Relaxed structures: TiPt2Cu

In TiPt2Cu, every Ti atom was replaced by Sc, Zr or Hf. Each began in the structure of TiPt2Cu, and the atoms and the lattice relaxed within its symmetry.

TiPt2Cu (I4/mmm), relaxed in vdW-DF3-opt2 (Quantum ESPRESSO):
{"group": "I4/mmm", "cell": {"a": 3.915, "c": 7.416}, "sites": [["Cu", "2b", 0, 0, 0.5], ["Pt", "4d", 0, 0.5, 0.25], ["Ti", "2a", 0, 0, 0]]}

ScPt2Cu (I4/mmm), relaxed in vdW-DF3-opt2 (Quantum ESPRESSO):
{"group": "I4/mmm", "cell": {"a": 4.015, "c": 7.523}, "sites": [["Cu", "2b", 0, 0, 0.5], ["Pt", "4d", 0, 0.5, 0.25], ["Sc", "2a", 0, 0, 0]]}

ZrPt2Cu (I4/mmm), relaxed in vdW-DF3-opt2 (Quantum ESPRESSO):
{"group": "I4/mmm", "cell": {"a": 3.999, "c": 7.808}, "sites": [["Cu", "2b", 0, 0, 0.5], ["Pt", "4d", 0, 0.5, 0.25], ["Zr", "2a", 0, 0, 0]]}

HfPt2Cu (I4/mmm), relaxed in vdW-DF3-opt2 (Quantum ESPRESSO):
{"group": "I4/mmm", "cell": {"a": 3.986, "c": 7.732}, "sites": [["Cu", "2b", 0, 0, 0.5], ["Hf", "2a", 0, 0, 0], ["Pt", "4d", 0, 0.5, 0.25]]}

ZrPt2Cu (I4/mmm), held on the lattice of TiPt2Cu, relaxed in vdW-DF3-opt2 (Quantum ESPRESSO):
{"group": "I4/mmm", "cell": {"a": 3.915, "c": 7.416}, "sites": [["Cu", "2b", 0, 0, 0.5], ["Pt", "4d", 0, 0.5, 0.25], ["Zr", "2a", 0, 0, 0]]}
